Relaxed structures: In2Ga2PSb3

In In2Ga2PSb3, every Ga atom was replaced by B or Al. Each began in the structure of In2Ga2PSb3, and the atoms and the lattice relaxed within its symmetry.

In2Ga2PSb3 (R3m), relaxed in r2SCAN (our DFT code):
{"group": "R3m", "cell": {"a": 4.368, "c": 42.936}, "sites": [["Ga", "3a", 0, 0, 0.746], ["Ga", "3a", 0, 0, 0.9971], ["In", "3a", 0, 0, 0.2573], ["In", "3a", 0, 0, 0.4989], ["P", "3a", 0, 0, 0.9419], ["Sb", "3a", 0, 0, 0.1914], ["Sb", "3a", 0, 0, 0.4331], ["Sb", "3a", 0, 0, 0.6842]]}

In2Ga2PSb3 (R3m), relaxed in LDA (VASP):
{"group": "R3m", "cell": {"a": 4.311, "c": 42.372}, "sites": [["Ga", "3a", 0, 0, 0.7461], ["Ga", "3a", 0, 0, 0.9971], ["In", "3a", 0, 0, 0.2574], ["In", "3a", 0, 0, 0.4988], ["P", "3a", 0, 0, 0.9418], ["Sb", "3a", 0, 0, 0.1915], ["Sb", "3a", 0, 0, 0.4331], ["Sb", "3a", 0, 0, 0.6842]]}

In2Ga2PSb3 (R3m), relaxed in GAM (VASP):
{"group": "R3m", "cell": {"a": 4.48, "c": 44.009}, "sites": [["Ga", "3a", 0, 0, 0.7459], ["Ga", "3a", 0, 0, 0.9965], ["In", "3a", 0, 0, 0.2576], ["In", "3a", 0, 0, 0.4993], ["P", "3a", 0, 0, 0.942], ["Sb", "3a", 0, 0, 0.1915], ["Sb", "3a", 0, 0, 0.4333], ["Sb", "3a", 0, 0, 0.6839]]}

In2Ga2PSb3 (R3m), relaxed in HSE06 (our DFT code):
{"group": "R3m", "cell": {"a": 4.367, "c": 42.919}, "sites": [["Ga", "3a", 0, 0, 0.0029], ["Ga", "3a", 0, 0, 0.2538], ["In", "3a", 0, 0, 0.501], ["In", "3a", 0, 0, 0.7428], ["P", "3a", 0, 0, 0.0583], ["Sb", "3a", 0, 0, 0.3157], ["Sb", "3a", 0, 0, 0.5667], ["Sb", "3a", 0, 0, 0.8087]]}

In2B2PSb3 (R3m), unstable to distortion according to a learned potential, relaxed in PBEsol (our DFT code):
{"group": "R3m", "cell": {"a": 3.963, "c": 40.966}, "sites": [["B", "3a", 0, 0, 0.2599], ["B", "3a", 0, 0, 0.9991], ["In", "3a", 0, 0, 0.5084], ["In", "3a", 0, 0, 0.7377], ["P", "3a", 0, 0, 0.0469], ["Sb", "3a", 0, 0, 0.3153], ["Sb", "3a", 0, 0, 0.5768], ["Sb", "3a", 0, 0, 0.8058]]}

In2B2PSb3 (R3m), unstable to distortion according to a learned potential, relaxed in GAM (VASP):
{"group": "R3m", "cell": {"a": 4.042, "c": 41.758}, "sites": [["B", "3a", 0, 0, 0.0005], ["B", "3a", 0, 0, 0.7393], ["In", "3a", 0, 0, 0.2634], ["In", "3a", 0, 0, 0.4921], ["P", "3a", 0, 0, 0.9535], ["Sb", "3a", 0, 0, 0.194], ["Sb", "3a", 0, 0, 0.4226], ["Sb", "3a", 0, 0, 0.6846]]}

In2B2PSb3 (R3m), unstable to distortion according to a learned potential, relaxed in HSE06 (our DFT code):
{"group": "R3m", "cell": {"a": 4.007, "c": 40.715}, "sites": [["B", "3a", 0, 0, 0.0005], ["B", "3a", 0, 0, 0.7405], ["In", "3a", 0, 0, 0.2617], ["In", "3a", 0, 0, 0.4929], ["P", "3a", 0, 0, 0.9523], ["Sb", "3a", 0, 0, 0.1934], ["Sb", "3a", 0, 0, 0.424], ["Sb", "3a", 0, 0, 0.6847]]}

In2B2PSb3 (R3m), unstable to distortion according to a learned potential, relaxed in LDA (CP2K):
{"group": "R3m", "cell": {"a": 3.944, "c": 40.591}, "sites": [["B", "3a", 0, 0, 0.0008], ["B", "3a", 0, 0, 0.7403], ["In", "3a", 0, 0, 0.2621], ["In", "3a", 0, 0, 0.4918], ["P", "3a", 0, 0, 0.9529], ["Sb", "3a", 0, 0, 0.194], ["Sb", "3a", 0, 0, 0.4234], ["Sb", "3a", 0, 0, 0.6847]]}

In2Al2PSb3 (R3m), relaxed in r2SCAN (our DFT code) (doubtful: two programs disagree under PBEsol):
{"group": "R3m", "cell": {"a": 4.386, "c": 42.951}, "sites": [["Al", "3a", 0, 0, 0.7464], ["Al", "3a", 0, 0, 0.9967], ["In", "3a", 0, 0, 0.2572], ["In", "3a", 0, 0, 0.4992], ["P", "3a", 0, 0, 0.9417], ["Sb", "3a", 0, 0, 0.1914], ["Sb", "3a", 0, 0, 0.4334], ["Sb", "3a", 0, 0, 0.6841]]}

In2Al2PSb3 (R3m), relaxed in PBEsol (our DFT code) (doubtful: two programs disagree under PBEsol):
{"group": "R3m", "cell": {"a": 4.368, "c": 42.761}, "sites": [["Al", "3a", 0, 0, 0.0033], ["Al", "3a", 0, 0, 0.2536], ["In", "3a", 0, 0, 0.5008], ["In", "3a", 0, 0, 0.7427], ["P", "3a", 0, 0, 0.0586], ["Sb", "3a", 0, 0, 0.3159], ["Sb", "3a", 0, 0, 0.5665], ["Sb", "3a", 0, 0, 0.8085]]}

In2Al2PSb3 (R3m), relaxed in LDA (VASP):
{"group": "R3m", "cell": {"a": 4.341, "c": 42.473}, "sites": [["Al", "3a", 0, 0, 0.7465], ["Al", "3a", 0, 0, 0.9965], ["In", "3a", 0, 0, 0.2571], ["In", "3a", 0, 0, 0.4993], ["P", "3a", 0, 0, 0.9412], ["Sb", "3a", 0, 0, 0.1914], ["Sb", "3a", 0, 0, 0.4338], ["Sb", "3a", 0, 0, 0.6841]]}

In2Al2PSb3 (R3m), relaxed in GAM (VASP):
{"group": "R3m", "cell": {"a": 4.464, "c": 43.792}, "sites": [["Al", "3a", 0, 0, 0.0036], ["Al", "3a", 0, 0, 0.2542], ["In", "3a", 0, 0, 0.5008], ["In", "3a", 0, 0, 0.7421], ["P", "3a", 0, 0, 0.0575], ["Sb", "3a", 0, 0, 0.3161], ["Sb", "3a", 0, 0, 0.5672], ["Sb", "3a", 0, 0, 0.8085]]}

In2Al2PSb3 (R3m), relaxed in HSE06 (our DFT code):
{"group": "R3m", "cell": {"a": 4.38, "c": 42.891}, "sites": [["Al", "3a", 0, 0, 0.0033], ["Al", "3a", 0, 0, 0.2536], ["In", "3a", 0, 0, 0.5008], ["In", "3a", 0, 0, 0.7429], ["P", "3a", 0, 0, 0.0584], ["Sb", "3a", 0, 0, 0.3159], ["Sb", "3a", 0, 0, 0.5665], ["Sb", "3a", 0, 0, 0.8087]]}

In2Al2PSb3 (R3m), held on the lattice of In2Ga2PSb3, relaxed in r2SCAN (our DFT code):
{"group": "R3m", "cell": {"a": 4.368, "c": 42.937}, "sites": [["Al", "3a", 0, 0, 0.7463], ["Al", "3a", 0, 0, 0.9967], ["In", "3a", 0, 0, 0.2571], ["In", "3a", 0, 0, 0.4991], ["P", "3a", 0, 0, 0.9417], ["Sb", "3a", 0, 0, 0.1914], ["Sb", "3a", 0, 0, 0.4335], ["Sb", "3a", 0, 0, 0.6842]]}

In2Al2PSb3 (R3m), held on the lattice of In2Ga2PSb3, relaxed in PBEsol (our DFT code):
{"group": "R3m", "cell": {"a": 4.348, "c": 42.735}, "sites": [["Al", "3a", 0, 0, 0.7464], ["Al", "3a", 0, 0, 0.9966], ["In", "3a", 0, 0, 0.2573], ["In", "3a", 0, 0, 0.4991], ["P", "3a", 0, 0, 0.9414], ["Sb", "3a", 0, 0, 0.1916], ["Sb", "3a", 0, 0, 0.4336], ["Sb", "3a", 0, 0, 0.6841]]}

In2Al2PSb3 (R3m), held on the lattice of In2Ga2PSb3, relaxed in GAM (VASP):
{"group": "R3m", "cell": {"a": 4.48, "c": 44.019}, "sites": [["Al", "3a", 0, 0, 0.7458], ["Al", "3a", 0, 0, 0.9964], ["In", "3a", 0, 0, 0.2578], ["In", "3a", 0, 0, 0.4992], ["P", "3a", 0, 0, 0.9426], ["Sb", "3a", 0, 0, 0.1915], ["Sb", "3a", 0, 0, 0.4328], ["Sb", "3a", 0, 0, 0.6839]]}

In2Al2PSb3 (R3m), held on the lattice of In2Ga2PSb3, relaxed in HSE06 (our DFT code):
{"group": "R3m", "cell": {"a": 4.367, "c": 42.918}, "sites": [["Al", "3a", 0, 0, 0.7464], ["Al", "3a", 0, 0, 0.9967], ["In", "3a", 0, 0, 0.2571], ["In", "3a", 0, 0, 0.4991], ["P", "3a", 0, 0, 0.9416], ["Sb", "3a", 0, 0, 0.1914], ["Sb", "3a", 0, 0, 0.4335], ["Sb", "3a", 0, 0, 0.6842]]}

In2Al2PSb3 (R3m), held on the lattice of In2Ga2PSb3, relaxed in LDA (CP2K):
{"group": "R3m", "cell": {"a": 4.313, "c": 42.384}, "sites": [["Al", "3a", 0, 0, 0.0032], ["Al", "3a", 0, 0, 0.2536], ["In", "3a", 0, 0, 0.5009], ["In", "3a", 0, 0, 0.7429], ["P", "3a", 0, 0, 0.0585], ["Sb", "3a", 0, 0, 0.3158], ["Sb", "3a", 0, 0, 0.5665], ["Sb", "3a", 0, 0, 0.8085]]}
